Relaxed structures: HfPdSi

Films of HfPdSi with (010) faces were cut to different thicknesses. Each has the bulk's composition, and bare surfaces. The in-plane lattice was held at the bulk's, and all atoms relaxed.

The (010) surface of HfPdSi (Pnma), 3.8 Å film, relaxed in PBEsol (GPAW):
12
Lattice="7.5303 0 0 0 6.5308 0 0 0 14.9211" pbc="T T F"
Pd 7.183 2.095 6.202
Pd 4.112 5.361 6.202
Si 4.033 1.43 6.327
Si 7.263 4.696 6.327
Hf 1.662 0.007 7.073
Hf 2.103 3.273 7.073
Hf 5.427 3.258 7.848
Hf 5.868 6.524 7.848
Si 0.268 1.835 8.594
Si 3.497 5.101 8.594
Pd 3.418 1.17 8.719
Pd 0.347 4.435 8.719

The (010) surface of HfPdSi (Pnma), 5.8 Å film, relaxed in PBEsol (GPAW):
18
Lattice="7.5303 0 0 0 6.5308 0 0 0 16.8423" pbc="T T F"
Si 4.741 1.537 6.388
Si 6.554 4.803 6.388
Pd 7.1 2.344 6.547
Pd 4.195 5.609 6.547
Hf 2.537 3.063 6.655
Hf 1.228 6.328 6.655
Hf 6.135 0.133 8.421
Pd 3.285 0.993 8.421
Si 0.894 1.771 8.421
Hf 5.16 3.399 8.421
Pd 0.48 4.258 8.421
Si 2.871 5.037 8.421
Hf 2.537 3.063 10.187
Hf 1.228 6.328 10.187
Pd 7.1 2.344 10.295
Pd 4.195 5.609 10.295
Si 4.741 1.537 10.454
Si 6.554 4.803 10.454
